In2MnSnTe4 (I-42m)

The starting structure is that of Tl2MnSnTe4 (I-42m), with Tl replaced by In.

We optimised the atoms and lattice with plane-wave PBEsol in VASP, keeping the symmetry. For comparison we relaxed it with the machine-learned potential MACE-MPA-0.

Computing times, on virtual CPUs of a shared server
Method | k-points | One run
PBEsol (VASP) | 4×3×3 | not given
rSCAN (GPAW) | 4×3×3 | 33 min on 8 CPUs
HSE06 (VASP) | 2×2×2 | not given
MACE-MPA-0 | n/a | under 1 s on 1 CPU
One run is the wall time to compute the 16-atom cell from scratch, at fixed geometry with those k-points, plus any analysis of its bands, orbitals and charges, which differs between methods.

The formation energy's elemental references include antiferromagnetic fcc Mn. Bulk In2MnSnTe4 was computed with one antiparallel order, which can lower its symmetry. At its relaxed geometry under PBEsol, the parallel order ends about 55 meV per magnetic atom higher, and no other order was tried.

Method | Formation energy (eV/atom) | Volume per atom (Å³)
PBEsol | −0.105 | 29.11
MACE-MPA-0 | −0.196 | 32.78

It has no band gap in PBEsol.

At 0 K, MACE-MPA-0 finds it unstable, with imaginary vibration at the zone centre (down to 26i cm⁻¹).

The crystal is tetragonal (I-42m). Its 16-atom cell in extended XYZ format, in Å:
16
Lattice="0 0 6.8028 -8.2745 0 0 0 -8.2745 0" pbc="T T T"
Mn 0 0 3.401
Mn -4.137 -4.137 0
In 0 -4.137 0
In -4.137 0 0
In -4.137 0 3.401
In 0 -4.137 3.401
Sn 0 0 0
Sn -4.137 -4.137 3.401
Te -6.739 -6.739 5.019
Te -2.601 -5.673 5.185
Te -1.536 -1.536 5.019
Te -1.536 -6.739 1.784
Te -2.601 -2.601 1.618
Te -6.739 -1.536 1.784
Te -5.673 -5.673 1.618
Te -5.673 -2.601 5.185

Mn has 4 Te at 2.71 Å; Sn has 4 Te at 2.81 Å.